Computed properties of TiMnN (I-4m2)

This crystal was modelled from VMnN (I-4m2; itself made from Mo2N by substitution) by replacing V by Ti.

Method
The geometry is from PBE (VASP, 520 eV cutoff) under symmetry constraints. Single-point runs followed with r2SCAN (VASP). Values from the machine-learned potential MACE-MPA-0 follow a separate relaxation.

Computing times, on virtual CPUs of a shared server
Method | k-points | One run
PBE (VASP) | 14×14×14 | 3.3 min on 6 CPUs
r2SCAN (VASP) | 14×14×14 | 4.6 min on 12 CPUs
MACE-MPA-0 | n/a | under 1 s on 1 CPU
One run is the wall time to compute the 6-atom cell from scratch, at fixed geometry with those k-points, plus any analysis of its bands, orbitals and charges, which differs between methods.

The density of states is a broadened average over interpolated bands, and can be 20% or more from the value at the Fermi level itself. The formation energy's elemental references include antiferromagnetic fcc Mn. Bulk TiMnN was computed with parallel spins. At its relaxed geometry under PBE, the lower of two antiparallel starts ends about 110 meV per magnetic atom higher, and no other order was tried.

Properties
Property | PBE | MACE-MPA-0 | r2SCAN
Formation energy (eV/atom) | −0.816 | −0.820 | n/a
Spin moment per atom (μB) | 0.84 | n/a | 0.96
Volume per atom (Å³) | 11.64 | 11.39 | n/a
Bulk modulus (GPa) | n/a | 94 | n/a
Density of states at E_F (states/eV per atom) | 0.57 | n/a | 0.48

It has no band gap in PBE, and the states at the Fermi level are mainly Mn d and Ti d.

Stability
At 0 K, MACE-MPA-0 finds no imaginary vibration in a supercell of 48 atoms.

Structure
{"space_group": "I-4m2 (No. 119)", "abc_angstrom": [4.069, 4.069, 8.432], "angles": [90, 90, 90], "sites": [["N", "2d", 0.5, 0, 0.25], ["N", "2b", 0, 0, 0.5], ["Ti", "4e", 0, 0, 0.2649], ["Mn", "4f", 0.5, 0, 0.0093]]}